Relaxed structures: Cs2PtCl6

In Cs2PtCl6, a fraction x of the Cs atoms was replaced by Rb. Every composition used one cell of 18 atoms with 4 of these sites, and the atoms and the lattice relaxed.

CsRbPtCl6 (F-43m), relaxed in r2SCAN:
{"group": "F-43m", "cell": {"a": 10.173}, "sites": [["Cl", "24f", 0, 0, 0.2298], ["Cs", "4d", 0.25, 0.25, 0.75], ["Pt", "4a", 0, 0, 0], ["Rb", "4c", 0.25, 0.25, 0.25]]}

CsRbPtCl6 (F-43m), relaxed in PBE:
{"group": "F-43m", "cell": {"a": 10.426}, "sites": [["Cl", "24f", 0, 0, 0.2256], ["Cs", "4d", 0.25, 0.25, 0.75], ["Pt", "4a", 0, 0, 0], ["Rb", "4c", 0.25, 0.25, 0.25]]}

CsRbPtCl6 (F-43m), relaxed in r2SCAN+SOC:
{"group": "F-43m", "cell": {"a": 10.175}, "sites": [["Cl", "24f", 0, 0, 0.23], ["Cs", "4d", 0.25, 0.25, 0.75], ["Pt", "4a", 0, 0, 0], ["Rb", "4c", 0.25, 0.25, 0.25]]}

CsRb3Pt2Cl12 (P-4m2), relaxed in PBE:
{"group": "P-4m2", "cell": {"a": 7.308, "c": 10.324}, "sites": [["Cl", "2g", 0, 0.5, 0.0183], ["Cl", "2g", 0, 0.5, 0.4737], ["Cl", "8l", 0.2262, 0.2713, 0.2452], ["Cs", "1c", 0.5, 0.5, 0.5], ["Pt", "2g", 0, 0.5, 0.2457], ["Rb", "1a", 0, 0, 0], ["Rb", "1b", 0.5, 0.5, 0], ["Rb", "1d", 0, 0, 0.5]]}

Rb2PtCl6 (Fm-3m), relaxed in PBE:
{"group": "Fm-3m", "cell": {"a": 10.239}, "sites": [["Cl", "24e", 0, 0, 0.2295], ["Pt", "4a", 0, 0, 0], ["Rb", "8c", 0.25, 0.25, 0.25]]}

Rb2PtCl6 (Fm-3m), relaxed in r2SCAN+SOC:
{"group": "Fm-3m", "cell": {"a": 9.99}, "sites": [["Cl", "24e", 0, 0, 0.2339], ["Pt", "4a", 0, 0, 0], ["Rb", "8c", 0.25, 0.25, 0.25]]}
